Mn2CoPt9 (P-3m1)

Mn2CoPt9 was modelled from MnPt3 (Pm-3m) by replacing 33.3% of the Mn by Ni in an ordered pattern, then replacing Ni by Co.

How was it computed?
PBEsol: plane-wave DFT, gave the structure
HSE06: hybrid DFT, relaxed for itself
PET-OMat-S: machine-learned potential, relaxed for itself

Computing times, on virtual CPUs of a shared AMD EPYC server
Method | k-points | One run
PBEsol | 7×7×5 | 73 s on 1 CPU
r2SCAN | 7×7×5 | 88 s on 1 CPU
HSE06 | 7×7×5 | 71 s on 16 CPUs
PET-OMat-S | n/a | under 1 s on 1 CPU
PBEsol+DMFT (w2dynamics) | 8×8×6 | not given
One run is the wall time to compute the 12-atom cell from scratch, at fixed geometry with those k-points, plus any analysis of its bands, orbitals and charges, which differs between methods. DMFT's k-points and times are for primitive cells, which can have fewer atoms, and one run covers its bands and all the iterations of its loop.

The formation energy's elemental references include antiferromagnetic fcc Mn. HSE06 tends to make a metal's bands too wide and its moments too large, so a GGA is often nearer to measurement. The density of states is a broadened average over interpolated bands, and can be 20% or more from the value at the Fermi level itself. Bulk Mn2CoPt9 was computed with parallel spins. At its relaxed geometry under PBEsol, the lower of two antiparallel starts ends about 20 meV per magnetic atom lower, so the moment, gap and stability given are not the ground state's.

Where are the atoms?
data_Mn2CoPt9
_symmetry_space_group_name_H-M 'P-3m1'
_symmetry_Int_Tables_number 164
_cell_length_a 5.457
_cell_length_b 5.457
_cell_length_c 6.697
_cell_angle_alpha 90
_cell_angle_beta 90
_cell_angle_gamma 120
loop_
_atom_site_label
_atom_site_fract_x
_atom_site_fract_y
_atom_site_fract_z
Co1 0 0 0
Mn1 0.6667 0.3333 0.3354
Pt1 0 0.5 0
Pt2 0.1659 0.3317 0.3316

What does the calculation predict?
Property | Method and value
Formation energy (eV/atom) | PBEsol gives −0.214, HSE06 gives −0.520, PET-OMat-S gives −0.263
Spin moment per atom (μB) | PBEsol gives 0.95, HSE06 gives 1.11
Volume per atom (Å³) | PBEsol gives 14.39, HSE06 gives 14.92, PET-OMat-S gives 14.98
Bulk modulus (GPa) | PBEsol gives 254, PET-OMat-S gives 207
Density of states within 0.4 eV of E_F (states/eV per atom) | PBEsol gives 1.02, HSE06 gives 0.56

It has no band gap in PBEsol, and the states at the Fermi level are mainly Pt d and Co d. It has none in HSE06 either. Dynamical mean-field theory (PBEsol+DMFT in w2dynamics; U = 7.3 eV and J = 0.88 eV on Co d; U = 6 eV and J = 0.76 eV on Mn d) describes the paramagnet at 600 K. Such results depend on U and J. The paramagnet is a metal whose carriers scatter off the localised d electrons of Mn, so no mass enhancement is given. It has unscreened d moments of up to 3.9 μB.

What is known of its stability?
At 0 K, PBEsol finds no imaginary vibration at the zone centre.